Relaxed structures: SrAu2Sn2

Films of SrAu2Sn2 with (100) faces were cut to different thicknesses. Each has the bulk's composition, and bare surfaces. The in-plane lattice was held at the bulk's, and all atoms relaxed.

The (100) surface of SrAu2Sn2 (P4/nmm), 4.6 Å film, relaxed in r2SCAN (VASP):
10
Lattice="4.6913 0 0 0 11.4422 0 0 0 15.3199" pbc="T T F"
Sn 0 1.263 6.144
Sn 2.346 5.305 6.596
Sr 0 9.082 6.568
Au 2.346 11.432 6.592
Au 0 3.818 7.231
Au 2.346 7.625 8.089
Au 0 0.01 8.727
Sn 0 6.137 8.724
Sr 2.346 2.361 8.752
Sn 2.346 10.179 9.176

The (100) surface of SrAu2Sn2 (P4/nmm), 4.6 Å film, relaxed in PBEsol (VASP):
10
Lattice="4.6402 0 0 0 11.4051 0 0 0 15.3199" pbc="T T F"
Sn 0 1.311 6.128
Sn 2.32 5.25 6.603
Sr 0 9.073 6.579
Au 2.32 11.396 6.67
Au 0 3.829 7.234
Au 2.32 7.576 8.086
Au 0 0.009 8.65
Sr 2.32 2.332 8.741
Sn 0 6.155 8.717
Sn 2.32 10.095 9.192

The (100) surface of SrAu2Sn2 (P4/nmm), 7.0 Å film, relaxed in r2SCAN (VASP):
15
Lattice="4.6913 0 0 0 11.4422 0 0 0 17.6398" pbc="T T F"
Sn 0 1.34 6.174
Au 2.346 0.005 6.353
Sn 2.346 5.563 6.459
Sr 0 8.853 6.664
Au 0 3.99 6.825
Au 0 0.189 8.82
Sr 2.346 2.636 8.82
Sn 0 5.905 8.82
Au 2.346 7.418 8.82
Sn 2.346 10.171 8.82
Au 0 3.99 10.815
Sr 0 8.853 10.976
Sn 2.346 5.563 11.181
Au 2.346 0.005 11.287
Sn 0 1.34 11.466

The (100) surface of SrAu2Sn2 (P4/nmm), 7.0 Å film, relaxed in PBEsol (VASP):
15
Lattice="4.6402 0 0 0 11.4051 0 0 0 17.6398" pbc="T T F"
Sn 0 1.335 6.191
Au 2.32 11.393 6.379
Sn 2.32 5.543 6.501
Sr 0 8.853 6.685
Au 0 3.965 6.841
Au 0 0.205 8.82
Sr 2.32 2.609 8.82
Sn 0 5.88 8.82
Au 2.32 7.406 8.82
Sn 2.32 10.136 8.82
Au 0 3.965 10.799
Sr 0 8.853 10.954
Sn 2.32 5.543 11.139
Au 2.32 11.393 11.261
Sn 0 1.335 11.449

The (100) surface of SrAu2Sn2 (P4/nmm), 9.3 Å film, relaxed in r2SCAN (VASP):
20
Lattice="4.6913 0 0 0 11.4422 0 0 0 19.9598" pbc="T T F"
Sn 0 1.405 5.986
Sn 2.346 5.701 6.389
Au 0 4.047 6.627
Au 2.346 0.183 6.682
Sr 0 8.649 6.799
Au 0 11.432 8.438
Sr 2.346 2.775 8.684
Sn 0 5.724 8.769
Au 2.346 7.321 8.804
Sn 2.346 10.076 9.099
Sn 0 1.367 10.861
Au 0 4.121 11.155
Sn 2.346 5.719 11.191
Sr 0 8.667 11.276
Au 2.346 0.01 11.522
Sr 2.346 2.793 13.16
Au 2.346 7.396 13.333
Au 0 11.26 13.278
Sn 0 5.741 13.571
Sn 2.346 10.037 13.974

The (100) surface of SrAu2Sn2 (P4/nmm), 9.3 Å film, relaxed in PBEsol (VASP):
20
Lattice="4.6402 0 0 0 11.4051 0 0 0 19.9598" pbc="T T F"
Sn 0 1.463 6.017
Sn 2.32 5.682 6.409
Au 2.32 0.223 6.709
Au 0 4.088 6.654
Sr 0 8.626 6.846
Au 0 0.007 8.424
Sr 2.32 2.777 8.705
Sn 0 5.719 8.821
Au 2.32 7.331 8.778
Sn 2.32 10.065 9.11
Sn 0 1.34 10.85
Sn 2.32 5.686 11.139
Au 0 4.074 11.182
Sr 0 8.628 11.255
Au 2.32 11.398 11.536
Sr 2.32 2.779 13.114
Au 2.32 7.318 13.306
Au 0 11.182 13.251
Sn 0 5.724 13.551
Sn 2.32 9.942 13.943
